Relaxed structures: In2GaAlSb4

In In2GaAlSb4, one Ga atom in 4 was replaced by Si or Zn. All runs used one cell of 32 atoms, in which the atoms and the lattice relaxed.

Si substituting for Ga in In2GaAlSb4 (R3m), 1 in 4, relaxed in PBEsol (VASP):
{"group": "R3m", "cell": {"a": 8.977, "c": 43.858}, "sites": [["Al", "3a", 0, 0, 0.2501], ["Al", "9b", 0.0005, 0.5002, 0.2504], ["Ga", "9b", 0.168, 0.3359, 0.0833], ["In", "3a", 0, 0, 0.4995], ["In", "3a", 0, 0, 0.9994], ["In", "9b", 0.0014, 0.5007, 0.0002], ["In", "9b", 0.0022, 0.5011, 0.4996], ["Sb", "3a", 0, 0, 0.1889], ["Sb", "3a", 0, 0, 0.4353], ["Sb", "3a", 0, 0, 0.6909], ["Sb", "3a", 0, 0, 0.9352], ["Sb", "9b", 0.0007, 0.5004, 0.1896], ["Sb", "9b", 0.0013, 0.5006, 0.6897], ["Sb", "9b", 0.0023, 0.5012, 0.435], ["Sb", "9b", 0.1669, 0.3337, 0.269], ["Si", "3a", 0, 0, 0.7504]]}

Zn substituting for Ga in In2GaAlSb4 (R3m), 1 in 4, relaxed in PBEsol (VASP):
{"group": "R3m", "cell": {"a": 8.915, "c": 44.011}, "sites": [["Al", "3a", 0, 0, 0.7497], ["Al", "9b", 0.0004, 0.5002, 0.7501], ["Ga", "9b", 0.1691, 0.3381, 0.5825], ["In", "3a", 0, 0, 0.5011], ["In", "3a", 0, 0, 0.9999], ["In", "9b", 0.0024, 0.5012, 0.5016], ["In", "9b", 0.0043, 0.5021, 0.0004], ["Sb", "3a", 0, 0, 0.0641], ["Sb", "3a", 0, 0, 0.3084], ["Sb", "3a", 0, 0, 0.565], ["Sb", "3a", 0, 0, 0.8099], ["Sb", "9b", 0.0001, 0.5001, 0.0644], ["Sb", "9b", 0.0013, 0.5006, 0.8106], ["Sb", "9b", 0.0017, 0.5008, 0.3095], ["Sb", "9b", 0.1692, 0.3383, 0.8984], ["Zn", "3a", 0, 0, 0.2492]]}
